Computed properties of Co3Pt (Pm-3m)

The starting structure is that of PtNi3 (Pm-3m), with Ni replaced by Co.

How was it computed?
PBEsol: plane-wave DFT (VASP), gave the structure
SevenNet-l3i5: machine-learned potential, relaxed for itself
r2SCAN: meta-GGA DFT (GPAW), relaxed for itself

Computing times, on virtual CPUs of a shared AMD EPYC server
Method | k-points | One run
PBEsol (VASP) | 10×10×10 | not given
r2SCAN (GPAW) | 10×10×10 | 2.9 min on 8 CPUs
SevenNet-l3i5 | n/a | under 1 s on 1 CPU
One run is the wall time to compute the 4-atom cell from scratch, at fixed geometry with those k-points, plus any analysis of its bands, orbitals and charges, which differs between methods.

The density of states is a broadened average over interpolated bands, and can be 20% or more from the value at the Fermi level itself. Bulk Co3Pt was computed with parallel spins. At its relaxed geometry under PBEsol, the lower of two antiparallel starts ends about 110 meV per magnetic atom higher, and no other order was tried.

What does the calculation predict?
Property | PBEsol | SevenNet-l3i5 | r2SCAN
Formation energy (eV/atom) | −0.043 | −0.080 | n/a
Spin moment per atom (μB) | 1.39 | n/a | 1.57
Volume per atom (Å³) | 11.71 | 12.19 | 12.24
Bulk modulus (GPa) | 236 | 206 | n/a
Density of states at E_F (states/eV per atom) | 1.21 | n/a | 0.70

It has no band gap in PBEsol, and the states at the Fermi level are mainly Co d.

What has been measured?
The measured lattice constant a is 3.664 Å (quoted by Okafor et al., 2024), while PBEsol gives 3.604 Å. The measured volume per atom is 12.3 Å³ (quoted by Okafor et al., 2024), while PBEsol gives 11.71 Å³.

What is known of its stability?
At 0 K, PBEsol finds no imaginary vibration at the zone centre, though SevenNet-l3i5 finds it unstable, with imaginary vibration at the zone centre (down to 58i cm⁻¹).

Where are the atoms?
The crystal is cubic (Pm-3m). Its primitive cell in extended XYZ format, in Å:
4
Lattice="3.6045 0 0 0 3.6045 0 0 0 3.6045" pbc="T T T"
Co 1.802 0 1.802
Co 0 1.802 1.802
Co 1.802 1.802 0
Pt 0 0 0